Computed properties of Ga2Al5As2Sb5 (R3m)

The starting structure is that of AlSb (F-43m), with 2/7 of the Sb replaced by As and 2/7 of the Al replaced by Ga in one ordered arrangement.

The geometry is from r2SCAN (VASP, 520 eV cutoff) under symmetry constraints. Single-point runs followed with the hybrid HSE06 (VASP). Values from PBEsol (VASP) follow a separate relaxation.

Computing times, on virtual CPUs of a shared AMD EPYC server
Method | k-points | One run
r2SCAN (VASP) | 7×7×7 | 3 min on 12 CPUs
PBEsol (VASP) | 7×7×7 | 2.9 min on 6 CPUs
TASK (VASP) | 7×7×7 | 5.1 min on 4 CPUs
HSE06 (VASP) | 4×4×4 | 44 min on 16 CPUs
One run is the wall time to compute the 14-atom cell from scratch, at fixed geometry with those k-points, plus any analysis of its bands, orbitals and charges, which differs between methods.

Spin-orbit coupling is left out of the properties listed below, though the crystal holds Sb.

Property | r2SCAN | HSE06 | PBEsol
Band gap (eV) | 0.67 | 0.94 | 0.27
Formation energy (eV/atom) | −0.315 | n/a | −0.170
Volume per atom (Å³) | 27.42 | n/a | 27.26
Harmonic-mean electron mass (m_e) | 0.122 | n/a | n/a
Harmonic-mean hole mass (m_e) | 0.17 | n/a | n/a

In r2SCAN the gap is direct; the valence edge is mainly Sb p; the conduction edge is mainly Al s and As s. TASK in the program VASP disagrees on the band gap, giving 1.42 eV.

At 0 K, the machine-learned potential PET-OMat-S finds no imaginary vibration in a supercell of 56 atoms.

The crystal is trigonal (R3m). Its primitive cell in extended XYZ format, in Å:
14
Lattice="-4.2626 0 0 2.1313 -3.6915 0 2.1313 1.2305 24.3949" pbc="T T T"
Al 0 0 20.985
Al 2.131 -1.231 17.368
Al 0 -2.461 13.748
Al 0 0 10.56
Al 0 -2.461 3.371
Ga 0 0 0.191
Ga -2.131 -1.231 6.971
As 0 0 13.03
As 0 0 2.66
Sb 0 0 23.656
Sb 2.131 -1.231 20.038
Sb 0 -2.461 16.421
Sb -2.131 -1.231 9.617
Sb 0 -2.461 6.048